Relaxed structures: Y5RuCu4

The outermost plane of Cu on both faces of a (110) film of Y5RuCu4 was replaced by Pd, Ag or Au. The film has 30 atoms in its cell. They relaxed, at the in-plane lattice that an earlier step gave it.

A (110) film of Y5RuCu4, about 7 Å thick, relaxed in PBEsol:
30
Lattice="17.064 0 0 0 4.8245 0 0 0 17.8244" pbc="T T F"
Y 0 2.412 6.476
Y 3.451 2.412 6.499
Y 6.932 2.412 6.475
Y 10.132 2.412 6.475
Y 13.613 2.412 6.499
Cu 1.721 0 6.733
Cu 5.187 0 6.698
Ru 8.532 0 6.723
Cu 11.877 0 6.698
Cu 15.343 0 6.733
Y 0 0 8.912
Y 3.463 0 8.912
Y 6.915 0 8.912
Y 10.149 0 8.912
Y 13.601 0 8.912
Cu 1.665 2.412 8.912
Cu 5.148 2.412 8.912
Ru 8.532 2.412 8.912
Cu 11.916 2.412 8.912
Cu 15.399 2.412 8.912
Cu 1.721 0 11.091
Cu 5.187 0 11.127
Ru 8.532 0 11.101
Cu 11.877 0 11.127
Cu 15.343 0 11.091
Y 0 2.412 11.349
Y 3.451 2.412 11.326
Y 6.932 2.412 11.349
Y 10.132 2.412 11.349
Y 13.613 2.412 11.326

A (110) film of Y5RuCu4, about 7 Å thick, relaxed in r2SCAN:
30
Lattice="17.064 0 0 0 4.8245 0 0 0 17.8244" pbc="T T F"
Y 0 2.412 6.421
Y 3.447 2.412 6.449
Y 6.926 2.412 6.423
Y 10.138 2.412 6.423
Y 13.617 2.412 6.449
Cu 1.719 0 6.691
Cu 5.192 0 6.663
Ru 8.532 0 6.674
Cu 11.872 0 6.663
Cu 15.345 0 6.691
Y 0 0 8.912
Y 3.456 0 8.912
Y 6.912 0 8.912
Y 10.152 0 8.912
Y 13.608 0 8.912
Cu 1.673 2.412 8.912
Cu 5.148 2.412 8.912
Ru 8.532 2.412 8.912
Cu 11.916 2.412 8.912
Cu 15.391 2.412 8.912
Cu 1.719 0 11.133
Cu 15.345 0 11.133
Cu 5.192 0 11.161
Ru 8.532 0 11.15
Cu 11.872 0 11.161
Y 0 2.412 11.404
Y 3.447 2.412 11.376
Y 6.926 2.412 11.402
Y 10.138 2.412 11.402
Y 13.617 2.412 11.376

A (110) film of Y5RuCu4, about 7 Å thick, with Pd for the outermost Cu, relaxed in PBEsol:
30
Lattice="17.064 0 0 0 4.8245 0 0 0 17.8746" pbc="T T F"
Y 0 2.412 6.458
Y 3.442 2.412 6.473
Y 6.923 2.412 6.488
Y 10.141 2.412 6.488
Y 13.622 2.412 6.473
Pd 1.73 0 6.732
Pd 5.152 0 6.703
Ru 8.532 0 6.747
Pd 11.912 0 6.703
Pd 15.334 0 6.732
Y 0 0 8.937
Y 3.463 0 8.937
Y 6.917 0 8.937
Y 10.147 0 8.937
Y 13.601 0 8.937
Cu 1.697 2.412 8.937
Cu 5.142 2.412 8.937
Ru 8.532 2.412 8.937
Cu 11.922 2.412 8.937
Cu 15.367 2.412 8.937
Pd 1.73 0 11.143
Ru 8.532 0 11.128
Pd 15.334 0 11.143
Pd 5.152 0 11.172
Pd 11.912 0 11.172
Y 0 2.412 11.417
Y 3.442 2.412 11.402
Y 6.923 2.412 11.386
Y 10.141 2.412 11.386
Y 13.622 2.412 11.402

A (110) film of Y5RuCu4, about 7 Å thick, with Pd for the outermost Cu, relaxed in r2SCAN:
30
Lattice="17.064 0 0 0 4.8245 0 0 0 17.8746" pbc="T T F"
Y 0 2.412 6.407
Y 3.44 2.412 6.421
Y 6.921 2.412 6.438
Y 10.143 2.412 6.438
Y 13.624 2.412 6.421
Pd 1.731 0 6.704
Pd 5.157 0 6.667
Ru 8.532 0 6.697
Pd 11.907 0 6.667
Pd 15.333 0 6.704
Y 0 0 8.937
Y 3.465 0 8.937
Y 6.918 0 8.937
Y 10.146 0 8.937
Y 13.599 0 8.937
Cu 1.705 2.412 8.937
Cu 5.154 2.412 8.937
Ru 8.532 2.412 8.937
Cu 11.91 2.412 8.937
Cu 15.359 2.412 8.937
Pd 1.731 0 11.17
Pd 5.157 0 11.207
Ru 8.532 0 11.177
Pd 11.907 0 11.207
Pd 15.333 0 11.17
Y 6.921 2.412 11.437
Y 10.143 2.412 11.437
Y 0 2.412 11.468
Y 3.44 2.412 11.453
Y 13.624 2.412 11.453

A (110) film of Y5RuCu4, about 7 Å thick, with Ag for the outermost Cu, relaxed in PBEsol:
30
Lattice="17.064 0 0 0 4.8245 0 0 0 17.8746" pbc="T T F"
Y 0 2.412 6.424
Y 3.457 2.412 6.45
Y 13.607 2.412 6.45
Ag 5.215 0 6.519
Ag 11.849 0 6.519
Y 6.97 2.412 6.476
Y 10.094 2.412 6.476
Ag 1.73 0 6.565
Ag 15.334 0 6.565
Ru 8.532 0 6.728
Y 0 0 8.937
Y 3.464 0 8.937
Y 6.927 0 8.937
Y 10.137 0 8.937
Y 13.6 0 8.937
Cu 1.692 2.412 8.937
Cu 5.098 2.412 8.937
Ru 8.532 2.412 8.937
Cu 11.966 2.412 8.937
Cu 15.372 2.412 8.937
Ru 8.532 0 11.146
Ag 1.73 0 11.309
Ag 15.334 0 11.309
Ag 5.215 0 11.356
Ag 11.849 0 11.356
Y 3.457 2.412 11.425
Y 6.97 2.412 11.398
Y 10.094 2.412 11.398
Y 13.607 2.412 11.425
Y 0 2.412 11.451

A (110) film of Y5RuCu4, about 7 Å thick, with Ag for the outermost Cu, relaxed in r2SCAN:
30
Lattice="17.064 0 0 0 4.8245 0 0 0 17.8746" pbc="T T F"
Y 0 2.412 6.327
Y 3.446 2.412 6.39
Y 6.968 2.412 6.423
Y 10.096 2.412 6.423
Y 13.618 2.412 6.39
Ag 1.721 0 6.517
Ag 5.213 0 6.479
Ag 11.851 0 6.479
Ag 15.343 0 6.517
Ru 8.532 0 6.685
Y 0 0 8.937
Y 3.45 0 8.937
Y 6.921 0 8.937
Y 10.143 0 8.937
Y 13.614 0 8.937
Cu 1.732 2.412 8.937
Cu 5.081 2.412 8.937
Ru 8.532 2.412 8.937
Cu 11.983 2.412 8.937
Cu 15.332 2.412 8.937
Ru 8.532 0 11.19
Ag 1.721 0 11.358
Ag 5.213 0 11.396
Ag 11.851 0 11.396
Ag 15.343 0 11.358
Y 0 2.412 11.547
Y 3.446 2.412 11.484
Y 6.968 2.412 11.452
Y 10.096 2.412 11.452
Y 13.618 2.412 11.484

A (110) film of Y5RuCu4, about 7 Å thick, with Au for the outermost Cu, relaxed in PBEsol:
30
Lattice="17.064 0 0 0 4.8245 0 0 0 17.8746" pbc="T T F"
Y 0 2.412 6.397
Y 3.471 2.412 6.397
Y 13.593 2.412 6.397
Y 6.953 2.412 6.467
Y 10.111 2.412 6.467
Au 5.209 0 6.599
Au 11.855 0 6.599
Au 1.734 0 6.652
Ru 8.532 0 6.718
Au 15.33 0 6.652
Y 0 0 8.937
Y 3.478 0 8.937
Y 6.939 0 8.937
Y 10.125 0 8.937
Y 13.586 0 8.937
Cu 1.722 2.412 8.937
Cu 5.118 2.412 8.937
Ru 8.532 2.412 8.937
Cu 11.946 2.412 8.937
Cu 15.342 2.412 8.937
Au 1.734 0 11.223
Ru 8.532 0 11.157
Au 15.33 0 11.223
Au 5.209 0 11.275
Au 11.855 0 11.275
Y 6.953 2.412 11.407
Y 10.111 2.412 11.407
Y 0 2.412 11.477
Y 3.471 2.412 11.477
Y 13.593 2.412 11.477

A (110) film of Y5RuCu4, about 7 Å thick, with Au for the outermost Cu, relaxed in r2SCAN:
30
Lattice="17.064 0 0 0 4.8245 0 0 0 17.8746" pbc="T T F"
Y 0 2.412 6.308
Y 3.46 2.412 6.329
Y 13.604 2.412 6.329
Y 6.948 2.412 6.417
Y 10.116 2.412 6.417
Au 1.731 0 6.606
Au 5.206 0 6.559
Au 11.858 0 6.559
Au 15.333 0 6.606
Ru 8.532 0 6.674
Y 0 0 8.937
Y 3.466 0 8.937
Y 6.932 0 8.937
Y 10.132 0 8.937
Y 13.598 0 8.937
Cu 1.73 2.412 8.937
Cu 5.11 2.412 8.937
Ru 8.532 2.412 8.937
Cu 11.954 2.412 8.937
Cu 15.334 2.412 8.937
Ru 8.532 0 11.2
Au 1.731 0 11.269
Au 5.206 0 11.315
Au 11.858 0 11.315
Au 15.333 0 11.269
Y 3.46 2.412 11.545
Y 6.948 2.412 11.458
Y 10.116 2.412 11.458
Y 13.604 2.412 11.545
Y 0 2.412 11.566
